In4AlGa3S3Se5 (Pm)

This crystal was derived from In4Ga4S3Se5 (Pm; itself made from InSe by substitution) by replacing 25% of the Ga by Al in an ordered pattern.

We optimised the atoms and lattice with plane-wave PBE+D3(BJ) in VASP, keeping the symmetry. We then ran the hybrid HSE06@PBE (GPAW) on the result. For comparison we relaxed it with the machine-learned potential PET-OMAD-S+D3(BJ).

Computing times, on virtual CPUs of a shared server
Method | k-points | One run
PBE+D3(BJ) (VASP) | 4×7×2 | not given
HSE06@PBE (GPAW) | 2×4×1 | 1.8 min on 4 CPUs
PET-OMAD-S+D3(BJ) | n/a | 1.1 s on 1 CPU
One run is the wall time to compute the 16-atom cell from scratch, at fixed geometry with those k-points, plus any analysis of its bands, orbitals and charges, which differs between methods.

The formation energy's elemental references include the S8 molecule.

The crystal is monoclinic, Pm (No. 6), with a = 6.636 Å, b = 3.826 Å, c = 16.284 Å, β = 90.2°. Its sites are S 1b (0.154, 1/2, 0.0899), 1a (0.681, 0, 0.3991), 1a (0.686, 0, 0.0971); Al 1b (0.153, 1/2, 0.6692); Ga 1b (0.158, 1/2, 0.8242), 1b (0.843, 1/2, 0.1589), 1a (0.662, 0, 0.8419); Se 1b (0.168, 1/2, 0.4150), 1a (0.320, 0, 0.9006), 1a (0.317, 0, 0.6042), 1b (0.836, 1/2, 0.9076), 1b (0.837, 1/2, 0.5942); In 1a (0.334, 0, 0.1619), 1a (0.341, 0, 0.3321), 1a (0.670, 0, 0.6826), 1b (0.841, 1/2, 0.3216).

Property | PBE+D3(BJ) | HSE06@PBE | PET-OMAD-S+D3(BJ)
Band gap (eV) | 0.75 | 1.44 | n/a
Formation energy (eV/atom) | −0.562 | n/a | −0.535
Volume per atom (Å³) | 25.84 | n/a | 24.24
Bulk modulus (GPa) | n/a | n/a | 37

In PBE+D3(BJ) the gap is direct; the valence edge is mainly Se p and S p.

At 0 K, PET-OMAD-S+D3(BJ) finds no imaginary vibration in a supercell of 64 atoms.